Monoclinic HfZrNb2Se8 from first principles

This crystal was modelled from HfZrTi2O8 (P2/m; itself made from ZrO2 by substitution) by replacing Ti by Nb, then replacing O by Se.

How was it computed?
PBE: plane-wave DFT (Quantum ESPRESSO), gave the structure
MACE-MPA-0: machine-learned potential, relaxed for itself

Computing times, on virtual CPUs of a shared server
Method | k-points | One run
PBE (Quantum ESPRESSO) | 5×7×5 | 7.1 min on 8 CPUs
MACE-MPA-0 | n/a | under 1 s on 1 CPU
One run is the wall time to compute the 12-atom cell from scratch, at fixed geometry with those k-points, plus any analysis of its bands, orbitals and charges, which differs between methods.

The cell's proportions changed by 25% as it relaxed. A machine-learned potential finds that this structure, once disturbed, distorts and gains at least 260 meV per atom. The density of states is a broadened average over interpolated bands, and can be 20% or more from the value at the Fermi level itself. A review of the runs doubts the density of states, as the average over energy may be centred away from the program's own Fermi level. A review of the runs doubts the density of states, as the average over energy may be far from the value at the Fermi level itself, and can even change the other way.

Where are the atoms?
data_HfZrNb2Se8
_symmetry_space_group_name_H-M 'P2/m'
_symmetry_Int_Tables_number 10
_cell_length_a 8.294
_cell_length_b 3.95
_cell_length_c 8.43
_cell_angle_alpha 90
_cell_angle_beta 107.49
_cell_angle_gamma 90
loop_
_atom_site_label
_atom_site_fract_x
_atom_site_fract_y
_atom_site_fract_z
Se1 0.8587 0.5 0.1319
Se2 0.6345 0.5 0.3524
Se3 0.1386 0 0.3515
Se4 0.3585 0 0.1305
Nb1 0 0 0
Nb2 0.5 0.5 0
Zr1 0 0.5 0.5
Hf1 0.5 0 0.5

What does the calculation predict?
Property | Method and value
Formation energy (eV/atom) | PBE gives −0.662, MACE-MPA-0 gives −0.727
Volume per atom (Å³) | PBE gives 21.95, MACE-MPA-0 gives 22.11
Density of states within 0.4 eV of E_F (states/eV per atom) | PBE gives 0.75

It has no band gap in PBE, and the states at the Fermi level are mainly Nb d.

What is known of its stability?
At 0 K, MACE-MPA-0 finds it unstable against strain.